Relaxed structures: Ti4Cr4C3N

In Ti4Cr4C3N, every Cr atom was replaced by V, Mo or Ru. Each began in the structure of Ti4Cr4C3N, and the atoms and the lattice relaxed within its symmetry.

Ti4Cr4C3N (I4mm), relaxed in BEEF-vdW (VASP):
{"group": "I4mm", "cell": {"a": 4.289, "c": 14.132}, "sites": [["C", "2a", 0, 0, 0.5762], ["C", "4b", 0, 0.5, 0.4242], ["Cr", "2a", 0, 0, 0.2113], ["Cr", "2a", 0, 0, 0.7127], ["Cr", "4b", 0, 0.5, 0.2875], ["N", "2a", 0, 0, 0.0741], ["Ti", "2a", 0, 0, 0.4258], ["Ti", "2a", 0, 0, 0.9281], ["Ti", "4b", 0, 0.5, 0.0741]]}

Ti4Cr4C3N (I4mm), relaxed in HSE06 (our DFT code):
{"group": "I4mm", "cell": {"a": 4.251, "c": 13.918}, "sites": [["C", "2a", 0, 0, 0.5768], ["C", "4b", 0, 0.5, 0.4237], ["Cr", "2a", 0, 0, 0.2116], ["Cr", "2a", 0, 0, 0.7129], ["Cr", "4b", 0, 0.5, 0.2872], ["N", "2a", 0, 0, 0.074], ["Ti", "2a", 0, 0, 0.4257], ["Ti", "2a", 0, 0, 0.9287], ["Ti", "4b", 0, 0.5, 0.0743]]}

Ti4Cr4C3N (I4mm), relaxed in HISS (our DFT code):
{"group": "I4mm", "cell": {"a": 4.242, "c": 13.822}, "sites": [["C", "2a", 0, 0, 0.5772], ["C", "4b", 0, 0.5, 0.4235], ["Cr", "2a", 0, 0, 0.2118], ["Cr", "2a", 0, 0, 0.7128], ["Cr", "4b", 0, 0.5, 0.2873], ["N", "2a", 0, 0, 0.0736], ["Ti", "2a", 0, 0, 0.4254], ["Ti", "2a", 0, 0, 0.9286], ["Ti", "4b", 0, 0.5, 0.0745]]}

Ti4V4C3N (I4mm), relaxed in PBEsol (our DFT code):
{"group": "I4mm", "cell": {"a": 4.299, "c": 14.54}, "sites": [["C", "2a", 0, 0, 0.5741], ["C", "4b", 0, 0.5, 0.4266], ["N", "2a", 0, 0, 0.0729], ["Ti", "2a", 0, 0, 0.4294], ["Ti", "2a", 0, 0, 0.9313], ["Ti", "4b", 0, 0.5, 0.0706], ["V", "2a", 0, 0, 0.2064], ["V", "2a", 0, 0, 0.7092], ["V", "4b", 0, 0.5, 0.2912]]}

Ti4V4C3N (I4mm), relaxed in BEEF-vdW (VASP):
{"group": "I4mm", "cell": {"a": 4.348, "c": 14.695}, "sites": [["C", "2a", 0, 0, 0.5739], ["C", "4b", 0, 0.5, 0.4268], ["N", "2a", 0, 0, 0.0727], ["Ti", "2a", 0, 0, 0.4295], ["Ti", "2a", 0, 0, 0.931], ["Ti", "4b", 0, 0.5, 0.0705], ["V", "2a", 0, 0, 0.2064], ["V", "2a", 0, 0, 0.7089], ["V", "4b", 0, 0.5, 0.2915]]}

Ti4V4C3N (I4mm), relaxed in HSE06 (our DFT code):
{"group": "I4mm", "cell": {"a": 4.324, "c": 14.423}, "sites": [["C", "2a", 0, 0, 0.5747], ["C", "4b", 0, 0.5, 0.4264], ["N", "2a", 0, 0, 0.0731], ["Ti", "2a", 0, 0, 0.4292], ["Ti", "2a", 0, 0, 0.9303], ["Ti", "4b", 0, 0.5, 0.071], ["V", "2a", 0, 0, 0.2072], ["V", "2a", 0, 0, 0.7106], ["V", "4b", 0, 0.5, 0.29]]}

Ti4V4C3N (I4mm), relaxed in HISS (our DFT code):
{"group": "I4mm", "cell": {"a": 4.322, "c": 14.283}, "sites": [["C", "2a", 0, 0, 0.575], ["C", "4b", 0, 0.5, 0.4266], ["N", "2a", 0, 0, 0.073], ["Ti", "2a", 0, 0, 0.4288], ["Ti", "2a", 0, 0, 0.9292], ["Ti", "4b", 0, 0.5, 0.0715], ["V", "2a", 0, 0, 0.2075], ["V", "2a", 0, 0, 0.712], ["V", "4b", 0, 0.5, 0.2891]]}

Ti4Mo4C3N (I4mm), relaxed in PBEsol (our DFT code):
{"group": "I4mm", "cell": {"a": 4.388, "c": 14.999}, "sites": [["C", "2a", 0, 0, 0.5701], ["C", "4b", 0, 0.5, 0.4301], ["Mo", "2a", 0, 0, 0.2044], ["Mo", "2a", 0, 0, 0.7062], ["Mo", "4b", 0, 0.5, 0.2939], ["N", "2a", 0, 0, 0.0683], ["Ti", "2a", 0, 0, 0.4327], ["Ti", "2a", 0, 0, 0.9347], ["Ti", "4b", 0, 0.5, 0.0678]]}

Ti4Mo4C3N (I4mm), relaxed in BEEF-vdW (VASP):
{"group": "I4mm", "cell": {"a": 4.438, "c": 15.141}, "sites": [["C", "2a", 0, 0, 0.5701], ["C", "4b", 0, 0.5, 0.4302], ["Mo", "2a", 0, 0, 0.2044], ["Mo", "2a", 0, 0, 0.7059], ["Mo", "4b", 0, 0.5, 0.2943], ["N", "2a", 0, 0, 0.0681], ["Ti", "2a", 0, 0, 0.4328], ["Ti", "2a", 0, 0, 0.9345], ["Ti", "4b", 0, 0.5, 0.0677]]}

Ti4Mo4C3N (I4mm), relaxed in HSE06 (our DFT code):
{"group": "I4mm", "cell": {"a": 4.409, "c": 14.93}, "sites": [["C", "2a", 0, 0, 0.57], ["C", "4b", 0, 0.5, 0.4302], ["Mo", "2a", 0, 0, 0.205], ["Mo", "2a", 0, 0, 0.7065], ["Mo", "4b", 0, 0.5, 0.2935], ["N", "2a", 0, 0, 0.0679], ["Ti", "2a", 0, 0, 0.4328], ["Ti", "2a", 0, 0, 0.9349], ["Ti", "4b", 0, 0.5, 0.0677]]}

Ti4Mo4C3N (I4mm), relaxed in HISS (our DFT code):
{"group": "I4mm", "cell": {"a": 4.403, "c": 14.846}, "sites": [["C", "2a", 0, 0, 0.5697], ["C", "4b", 0, 0.5, 0.4305], ["Mo", "2a", 0, 0, 0.2051], ["Mo", "2a", 0, 0, 0.7065], ["Mo", "4b", 0, 0.5, 0.2935], ["N", "2a", 0, 0, 0.0676], ["Ti", "2a", 0, 0, 0.4327], ["Ti", "2a", 0, 0, 0.9347], ["Ti", "4b", 0, 0.5, 0.0678]]}

Ti4Ru4C3N (I4mm), relaxed in PBEsol (our DFT code):
{"group": "I4mm", "cell": {"a": 4.187, "c": 15.275}, "sites": [["C", "2a", 0, 0, 0.5694], ["C", "4b", 0, 0.5, 0.4315], ["N", "2a", 0, 0, 0.0672], ["Ru", "2a", 0, 0, 0.1993], ["Ru", "2a", 0, 0, 0.6995], ["Ru", "4b", 0, 0.5, 0.301], ["Ti", "2a", 0, 0, 0.4306], ["Ti", "2a", 0, 0, 0.9314], ["Ti", "4b", 0, 0.5, 0.0688]]}

Ti4Ru4C3N (I4mm), relaxed in BEEF-vdW (VASP):
{"group": "I4mm", "cell": {"a": 4.237, "c": 15.482}, "sites": [["C", "2a", 0, 0, 0.5692], ["C", "4b", 0, 0.5, 0.4317], ["N", "2a", 0, 0, 0.0668], ["Ru", "2a", 0, 0, 0.1993], ["Ru", "2a", 0, 0, 0.699], ["Ru", "4b", 0, 0.5, 0.3015], ["Ti", "2a", 0, 0, 0.4309], ["Ti", "2a", 0, 0, 0.9312], ["Ti", "4b", 0, 0.5, 0.0685]]}

Ti4Ru4C3N (I4mm), relaxed in HSE06 (our DFT code):
{"group": "I4mm", "cell": {"a": 4.185, "c": 15.286}, "sites": [["C", "2a", 0, 0, 0.5696], ["C", "4b", 0, 0.5, 0.4315], ["N", "2a", 0, 0, 0.0671], ["Ru", "2a", 0, 0, 0.2002], ["Ru", "2a", 0, 0, 0.7003], ["Ru", "4b", 0, 0.5, 0.3003], ["Ti", "2a", 0, 0, 0.4306], ["Ti", "2a", 0, 0, 0.9306], ["Ti", "4b", 0, 0.5, 0.069]]}

Ti4Ru4C3N (I4mm), relaxed in HISS (our DFT code):
{"group": "I4mm", "cell": {"a": 4.168, "c": 15.239}, "sites": [["C", "2a", 0, 0, 0.5694], ["C", "4b", 0, 0.5, 0.4318], ["N", "2a", 0, 0, 0.0669], ["Ru", "2a", 0, 0, 0.2007], ["Ru", "2a", 0, 0, 0.7007], ["Ru", "4b", 0, 0.5, 0.3], ["Ti", "2a", 0, 0, 0.4306], ["Ti", "2a", 0, 0, 0.9301], ["Ti", "4b", 0, 0.5, 0.0689]]}
